Tetragonal Be3B2O6 from first principles

Be3B2O6 was modelled from Mg3B2O6 (Pnnm) by replacing Mg by Be.

How was it computed?
We optimised the atoms and lattice with plane-wave PBEsol in VASP, keeping the symmetry. We then ran the hybrid HSE06@PBE (GPAW) on the result. For comparison we relaxed it with the machine-learned potential MACE-MPA-0.

Computing times, on virtual CPUs of a shared server
Method | k-points | One run
PBEsol (VASP) | 5×4×3 | not given
r2SCAN (VASP) | 5×4×3 | not given
HSE06@PBE (GPAW) | 3×2×2 | 3.4 min on 2 CPUs
MACE-MPA-0 | n/a | 1.3 s on 1 CPU
One run is the wall time to compute the 22-atom cell from scratch, at fixed geometry with those k-points, plus any analysis of its bands, orbitals and charges, which differs between methods.

The HSE06@PBE k-mesh misses a band edge, which was reached by a step of 0.09 eV along the PBEsol bands.

Where are the atoms?
The crystal is tetragonal (P42/mnm). Its primitive cell in fractional coordinates:
a, b, c = 4.337, 4.337, 8.082 Å; α, β, γ = 90°, 90°, 90°
B 0.1544 0.1544 0.5
B 0.3456 0.6544 0
B 0.8456 0.8456 0.5
B 0.6544 0.3456 0
O 0.2114 0.7886 0.1487
O 0.7114 0.7114 0.3513
O 0.2114 0.7886 0.8513
O 0.7886 0.2114 0.8513
O 0.7114 0.7114 0.6487
O 0.2886 0.2886 0.6487
O 0.317 0.317 0
O 0.817 0.183 0.5
O 0.183 0.817 0.5
O 0.683 0.683 0
O 0.7886 0.2114 0.1487
O 0.2886 0.2886 0.3513
Be 0 0.5 0.75
Be 0.5 0 0.75
Be 0 0.5 0.25
Be 0.5 0 0.25
Be 0.5 0.5 0.5
Be 0 0 0

What does the calculation predict?
Property | PBEsol | HSE06@PBE | MACE-MPA-0
Band gap (eV) | 7.41 | 9.59 | n/a
Formation energy (eV/atom) | −2.453 | n/a | −2.493
Volume per atom (Å³) | 6.91 | n/a | 7.03
Bulk modulus (GPa) | n/a | n/a | 194

In PBEsol the gap is indirect; the valence edge is mainly O p; the conduction edge is mainly Be p.

What is known of its stability?
At 0 K, MACE-MPA-0 finds it unstable, with imaginary vibration at the zone centre (down to 318i cm⁻¹).